Relaxed structures: GaAl2F9

In GaAl2F9, every Ga atom was replaced by Sc or In. Each began in the structure of GaAl2F9, and the atoms and the lattice relaxed within its symmetry.

GaAl2F9 (P4/mmm), unstable to distortion according to a learned potential, relaxed in PBEsol (Quantum ESPRESSO) (doubtful):
{"group": "P4/mmm", "cell": {"a": 3.665, "c": 10.977}, "sites": [["Al", "2g", 0, 0, 0.3366], ["F", "1b", 0, 0, 0.5], ["F", "2f", 0, 0.5, 0], ["F", "2g", 0, 0, 0.1731], ["F", "4i", 0, 0.5, 0.3367], ["Ga", "1a", 0, 0, 0]]}

ScAl2F9 (P4/mmm), held on the lattice of GaAl2F9, relaxed in PBEsol (Quantum ESPRESSO) (doubtful):
{"group": "P4/mmm", "cell": {"a": 3.665, "c": 10.977}, "sites": [["Al", "2g", 0, 0, 0.3403], ["F", "1b", 0, 0, 0.5], ["F", "2f", 0, 0.5, 0], ["F", "2g", 0, 0, 0.1809], ["F", "4i", 0, 0.5, 0.3404], ["Sc", "1a", 0, 0, 0]]}
